Relaxed structures: La2YNbO7

In La2YNbO7, every Y atom was replaced by Sc, Ti or Lu. Each began in the structure of La2YNbO7, and the atoms and the lattice relaxed within its symmetry.

La2YNbO7 (Ama2), relaxed in LDA (VASP):
{"group": "Ama2", "cell": {"a": 7.619, "b": 7.358, "c": 10.696}, "sites": [["La", "4a", 0, 0, 0.9943], ["La", "4b", 0.25, 0.1951, 0.2747], ["Nb", "4a", 0, 0, 0.507], ["O", "4b", 0.25, 0.0723, 0.5079], ["O", "4b", 0.25, 0.472, 0.6248], ["O", "4b", 0.25, 0.4816, 0.3553], ["O", "8c", 0.0232, 0.3042, 0.1302], ["O", "8c", 0.0475, 0.3182, 0.8741], ["Y", "4b", 0.25, 0.214, 0.7275]]}

La2ScNbO7 (Ama2), held on the lattice of La2YNbO7, relaxed in LDA (VASP):
{"group": "Ama2", "cell": {"a": 7.618, "b": 7.358, "c": 10.698}, "sites": [["La", "4a", 0, 0, 0.9975], ["La", "4b", 0.25, 0.2106, 0.271], ["Nb", "4a", 0, 0, 0.5075], ["O", "4b", 0.25, 0.0603, 0.4826], ["O", "4b", 0.25, 0.4672, 0.6337], ["O", "4b", 0.25, 0.4992, 0.351], ["O", "8c", 0.006, 0.3059, 0.1295], ["O", "8c", 0.0471, 0.3091, 0.873], ["Sc", "4b", 0.25, 0.2359, 0.7515]]}
